Crystal record: Hf2SnN4 (Cmcm)

Hf2SnN4 was built from Hf2ZrN4 (Cmcm) by replacing Zr by Sn.

How was it computed?
Structure relaxed by HSE06 in the program VASP. Also run on that structure: mBJ (VASP). Relaxed separately: r2SCAN (VASP) and the machine-learned potential PET-OMAD-S.

Computing times, on virtual CPUs of a shared AMD EPYC server
Method | k-points | One run
HSE06 (VASP) | 5×5×2 | 93 min on 16 CPUs
r2SCAN (VASP) | 9×9×3 | 3.3 min on 6 CPUs
mBJ (VASP) | 9×9×3 | 10 min on 2 CPUs
mTASK (VASP) | 9×9×3 | 27 min on 2 CPUs
PET-OMAD-S | n/a | under 1 s on 1 CPU
One run is the wall time to compute the 14-atom cell from scratch, at fixed geometry with those k-points, plus any analysis of its bands, orbitals and charges, which differs between methods. Semilocal runs correct the energies, forces and stresses of HSE06 (VASP) for a coarse k-mesh, and a single run's time leaves them out.

A machine-learned potential finds that this structure, once disturbed, distorts and gains at least 71 meV per atom. The HSE06 k-mesh is coarse, which can put its gap about 0.05 eV off.

What does the calculation predict?
Band gap (eV): HSE06 gives 1.52, r2SCAN gives 0.95, mBJ gives 1.52
Formation energy (eV/atom): HSE06 gives −0.973, r2SCAN gives −1.124, PET-OMAD-S gives −1.035
Volume per atom (Å³): HSE06 gives 11.99, r2SCAN gives 12.11, PET-OMAD-S gives 11.99
Harmonic-mean electron mass (m_e): r2SCAN gives 0.606
Harmonic-mean hole mass (m_e): r2SCAN gives 0.47, mBJ gives 0.57

In HSE06 the gap is indirect; the valence edge is mainly N p. Local-orbital PBEsol in the program SIESTA disagrees on the band gap, giving 0.46 eV. WC in the program GPAW disagrees on the band gap, giving 0.51 eV.

What is known of its stability?
At 0 K, PBEsol in the program VASP finds it unstable against strain.

Where are the atoms?
{"space_group": "Cmcm (No. 63)", "abc_angstrom": [3.082, 10.22, 10.657], "angles": [90, 90, 90], "sites": [["N", "4a", 0, 0, 0], ["N", "4c", 0, 0.5207, 0.25], ["N", "8f", 0, 0.2684, 0.1181], ["Sn", "4c", 0, 0.1224, 0.75], ["Hf", "8f", 0, 0.629, 0.0735]]}

Hf has 6 N at 2.15 to 2.30 Å; Sn has 6 N at 2.12 to 2.37 Å.